Relaxed structures: SnZnS2

Hydrostatic pressure was applied to SnZnS2. The atoms and the lattice relaxed at each pressure.

SnZnS2 (P-6m2), unstable to distortion according to a learned potential, relaxed in optB88-vdW (SIESTA):
{"group": "P-6m2", "cell": {"a": 3.884, "c": 16.855}, "sites": [["S", "2g", 0, 0, 0.3945], ["S", "2h", "1/3", "2/3", 0.2084], ["Sn", "2g", 0, 0, 0.1212], ["Zn", "2h", "1/3", "2/3", 0.3682]]}

SnZnS2 (P-6m2), at 0.5 GPa, relaxed in rev-vdW-DF2 (VASP):
{"group": "P-6m2", "cell": {"a": 3.821, "c": 16.838}, "sites": [["S", "2g", 0, 0, 0.391], ["S", "2h", "1/3", "2/3", 0.2064], ["Sn", "2g", 0, 0, 0.1209], ["Zn", "2h", "1/3", "2/3", 0.369]]}

SnZnS2 (P-6m2), at 0.5 GPa, relaxed in optB88-vdW (SIESTA):
{"group": "P-6m2", "cell": {"a": 3.867, "c": 16.641}, "sites": [["S", "2g", 0, 0, 0.3957], ["S", "2h", "1/3", "2/3", 0.208], ["Sn", "2g", 0, 0, 0.1194], ["Zn", "2h", "1/3", "2/3", 0.3679]]}

SnZnS2 (P-6m2), at 1 GPa, relaxed in rev-vdW-DF2 (VASP):
{"group": "P-6m2", "cell": {"a": 3.808, "c": 16.593}, "sites": [["S", "2g", 0, 0, 0.3925], ["S", "2h", "1/3", "2/3", 0.2067], ["Sn", "2g", 0, 0, 0.1197], ["Zn", "2h", "1/3", "2/3", 0.3687]]}

SnZnS2 (P-6m2), at 1 GPa, relaxed in optB88-vdW (SIESTA):
{"group": "P-6m2", "cell": {"a": 3.853, "c": 16.492}, "sites": [["S", "2g", 0, 0, 0.3969], ["S", "2h", "1/3", "2/3", 0.208], ["Sn", "2g", 0, 0, 0.1183], ["Zn", "2h", "1/3", "2/3", 0.3678]]}

SnZnS2 (P-6m2), at 1.5 GPa, relaxed in rev-vdW-DF2 (VASP):
{"group": "P-6m2", "cell": {"a": 3.796, "c": 16.412}, "sites": [["S", "2g", 0, 0, 0.3939], ["S", "2h", "1/3", "2/3", 0.2071], ["Sn", "2g", 0, 0, 0.1189], ["Zn", "2h", "1/3", "2/3", 0.3687]]}

SnZnS2 (P-6m2), at 1.5 GPa, relaxed in optB88-vdW (SIESTA):
{"group": "P-6m2", "cell": {"a": 3.839, "c": 16.321}, "sites": [["S", "2g", 0, 0, 0.3982], ["S", "2h", "1/3", "2/3", 0.2078], ["Sn", "2g", 0, 0, 0.1167], ["Zn", "2h", "1/3", "2/3", 0.367]]}
